Relaxed structures: C

Biaxial strain was applied to a sheet of pure C in its plane. Positive strain is tensile. Only the atoms relaxed in the strained cells.

A sheet of C, -1.2% biaxial strain in its plane, relaxed in PBE (ABINIT):
2
Lattice="1.2185 -2.1106 0 1.2185 2.1106 0 0 0 13" pbc="T T F"
C 0 0 6.5
C 1.219 0.704 6.5
